Relaxed structures: Pd2Te2SeS

One point defect at a time was put into Pd2Te2SeS: Pd vacancy (next to 6 Te); Se-on-Pd antisite (next to 6 Te). The perfect cell has 36 atoms. Its lattice was held, and the atoms relaxed.

Pd2Te2SeS (P3m1), relaxed in PBE+D3(BJ):
{"group": "P3m1", "cell": {"a": 3.875, "c": 19.145}, "sites": [["Pd", "1c", "2/3", "1/3", 0.258], ["Pd", "1c", "2/3", "1/3", 0.5005], ["Pd", "1c", "2/3", "1/3", 0.7543], ["Pd", "1c", "2/3", "1/3", 0.983], ["S", "1a", 0, 0, 0.4422], ["S", "1a", 0, 0, 0.9243], ["Se", "1b", "1/3", "2/3", 0.5651], ["Se", "1b", "1/3", "2/3", 0.8196], ["Te", "1a", 0, 0, 0.1814], ["Te", "1a", 0, 0, 0.6801], ["Te", "1b", "1/3", "2/3", 0.0564], ["Te", "1b", "1/3", "2/3", 0.3351]]}

A neutral Pd vacancy (next to 6 Te) in Pd2Te2SeS (P3m1), 36-atom cell, relaxed in PBE+D3(BJ):
35
Lattice="0 6.7109 0 -5.8118 -3.3554 0 0 0 19.1451" pbc="T T T"
Pd -5.777 1.098 0.295
Pd -1.902 1.098 0.295
Pd -3.85 4.46 0.266
S -3.835 -0.033 1.4
S -5.764 3.338 1.4
S -1.922 3.347 1.378
Se -1.987 -1.088 3.44
Se -3.926 2.265 3.44
Se -0.039 2.259 3.449
Pd -3.916 -2.213 4.7
Pd -1.979 1.144 4.699
Pd -0.043 4.497 4.699
Te -3.913 0.026 6.123
Te -0.042 0.02 6.123
Te -1.984 3.383 6.107
Se -1.98 -1.081 8.342
Se -3.928 2.255 8.342
Se -5.806 -1.122 8.395
Pd -3.899 -2.223 9.598
Pd -1.985 1.154 9.573
Pd -0.055 4.497 9.573
S -1.977 3.378 10.691
S -0.148 -0.015 10.768
S -3.936 0.135 10.768
Te -3.802 2.169 12.736
Te -1.842 5.563 12.736
Te -5.562 -1.263 12.923
Pd -5.744 1.096 14.226
Pd -1.884 1.071 14.226
Te -2.086 3.441 15.479
Te -3.833 -0.131 15.636
Te -5.678 3.385 15.636
Te -5.811 -1.119 18.006
Te -3.84 2.183 18
Te -1.873 5.59 18

A neutral Se-on-Pd antisite (next to 6 Te) in Pd2Te2SeS (P3m1), 36-atom cell, relaxed in PBE+D3(BJ):
{"group": "P31m", "cell": {"a": 6.711, "c": 19.145}, "sites": [["Pd", "1a", 0, 0, 0.0203], ["Pd", "1a", 0, 0, 0.2461], ["Pd", "1a", 0, 0, 0.4976], ["Pd", "2b", "1/3", "2/3", 0.0199], ["Pd", "2b", "1/3", "2/3", 0.2459], ["Pd", "2b", "1/3", "2/3", 0.4968], ["Pd", "2b", "1/3", "2/3", 0.7431], ["S", "3c", 0, 0.3322, 0.0772], ["S", "3c", 0, 0.3358, 0.5565], ["Se", "1a", 0, 0, 0.7323], ["Se", "3c", 0, 0.6673, 0.1808], ["Se", "3c", 0, 0.6678, 0.4334], ["Te", "3c", 0, 0.3333, 0.3198], ["Te", "3c", 0, 0.3444, 0.8242], ["Te", "3c", 0, 0.6431, 0.6598], ["Te", "3c", 0, 0.666, 0.9457]]}
